Relaxed structures: La2Rh3PdGa4

In La2Rh3PdGa4, one Ga atom in 12 (site 1 of 3) was replaced by Ge or Sn. All runs used one cell of 30 atoms, in which the atoms and the lattice relaxed.

La2Rh3PdGa4 (C222), relaxed in PBEsol (doubtful: the k-mesh, or the interpolation on it, may be too coarse):
{"group": "C222", "cell": {"a": 5.995, "b": 6.009, "c": 10.27}, "sites": [["Ga", "2c", 0, 0.5, 0.5], ["Ga", "2d", 0, 0, 0.5], ["Ga", "4k", 0.25, 0.25, 0.1279], ["La", "4k", 0.25, 0.25, 0.7502], ["Pd", "2b", 0, 0.5, 0], ["Rh", "2a", 0, 0, 0], ["Rh", "4k", 0.25, 0.25, 0.3698]]}

La2Rh3PdGa4 (C222), relaxed in HSE06 (doubtful: the k-mesh, or the interpolation on it, may be too coarse):
{"group": "C222", "cell": {"a": 6.069, "b": 6.088, "c": 10.244}, "sites": [["Ga", "2c", 0, 0.5, 0.5], ["Ga", "2d", 0, 0, 0.5], ["Ga", "4k", 0.25, 0.25, 0.1266], ["La", "4k", 0.25, 0.25, 0.7502], ["Pd", "2b", 0, 0.5, 0], ["Rh", "2a", 0, 0, 0], ["Rh", "4k", 0.25, 0.25, 0.3711]]}

Ge substituting for Ga (site 1 of 3) in La2Rh3PdGa4 (C222), 1 in 12, relaxed in PBEsol (doubtful: the k-mesh, or the interpolation on it, may be too coarse):
{"group": "C222", "cell": {"a": 6.005, "b": 18.125, "c": 10.196}, "sites": [["Ga", "2c", 0, 0.5, 0.5], ["Ga", "4h", 0, 0.1709, 0.5], ["Ga", "4h", 0, 0.3309, 0.5], ["Ga", "4k", 0.25, 0.25, 0.1214], ["Ga", "8l", 0.2491, 0.4182, 0.8684], ["Ge", "2d", 0, 0, 0.5], ["La", "4k", 0.25, 0.25, 0.7554], ["La", "8l", 0.2478, 0.084, 0.2533], ["Pd", "2a", 0, 0, 0], ["Pd", "4g", 0, 0.3359, 0], ["Rh", "2b", 0, 0.5, 0], ["Rh", "4g", 0, 0.1642, 0], ["Rh", "4k", 0.25, 0.25, 0.3637], ["Rh", "8l", 0.2479, 0.0844, 0.6249]]}

Ge substituting for Ga (site 1 of 3) in La2Rh3PdGa4 (C222), 1 in 12, relaxed in HSE06 (doubtful: the k-mesh, or the interpolation on it, may be too coarse):
{"group": "C222", "cell": {"a": 6.088, "b": 18.332, "c": 10.163}, "sites": [["Ga", "2c", 0, 0.5, 0.5], ["Ga", "4h", 0, 0.1706, 0.5], ["Ga", "4h", 0, 0.331, 0.5], ["Ga", "4k", 0.25, 0.25, 0.121], ["Ga", "8l", 0.2487, 0.418, 0.8701], ["Ge", "2d", 0, 0, 0.5], ["La", "4k", 0.25, 0.25, 0.7545], ["La", "8l", 0.2465, 0.0836, 0.2539], ["Pd", "2a", 0, 0, 0], ["Pd", "4g", 0, 0.3355, 0], ["Rh", "2b", 0, 0.5, 0], ["Rh", "4g", 0, 0.1646, 0], ["Rh", "4k", 0.25, 0.25, 0.3655], ["Rh", "8l", 0.2492, 0.0844, 0.6237]]}

Sn substituting for Ga (site 1 of 3) in La2Rh3PdGa4 (C222), 1 in 12, relaxed in PBEsol (doubtful: the k-mesh, or the interpolation on it, may be too coarse):
{"group": "C222", "cell": {"a": 6.025, "b": 18.162, "c": 10.268}, "sites": [["Ga", "2c", 0, 0.5, 0.5], ["Ga", "4h", 0, 0.1694, 0.5], ["Ga", "4h", 0, 0.3267, 0.5], ["Ga", "4k", 0.25, 0.25, 0.1205], ["Ga", "8l", 0.2494, 0.0816, 0.8698], ["La", "4k", 0.25, 0.25, 0.7569], ["La", "8l", 0.2482, 0.4142, 0.2495], ["Pd", "2a", 0, 0, 0], ["Pd", "4g", 0, 0.3359, 0], ["Rh", "2b", 0, 0.5, 0], ["Rh", "4g", 0, 0.1645, 0], ["Rh", "4k", 0.25, 0.25, 0.362], ["Rh", "8l", 0.2333, 0.4111, 0.6295], ["Sn", "2d", 0, 0, 0.5]]}

Sn substituting for Ga (site 1 of 3) in La2Rh3PdGa4 (C222), 1 in 12, relaxed in HSE06 (doubtful: the k-mesh, or the interpolation on it, may be too coarse):
{"group": "C222", "cell": {"a": 6.107, "b": 18.383, "c": 10.23}, "sites": [["Ga", "2c", 0, 0.5, 0.5], ["Ga", "4h", 0, 0.1689, 0.5], ["Ga", "4h", 0, 0.3268, 0.5], ["Ga", "4k", 0.25, 0.25, 0.1199], ["Ga", "8l", 0.2498, 0.0818, 0.8712], ["La", "4k", 0.25, 0.25, 0.7559], ["La", "8l", 0.2486, 0.4143, 0.25], ["Pd", "2a", 0, 0, 0], ["Pd", "4g", 0, 0.3354, 0], ["Rh", "2b", 0, 0.5, 0], ["Rh", "4g", 0, 0.165, 0], ["Rh", "4k", 0.25, 0.25, 0.3638], ["Rh", "8l", 0.2322, 0.4113, 0.6281], ["Sn", "2d", 0, 0, 0.5]]}
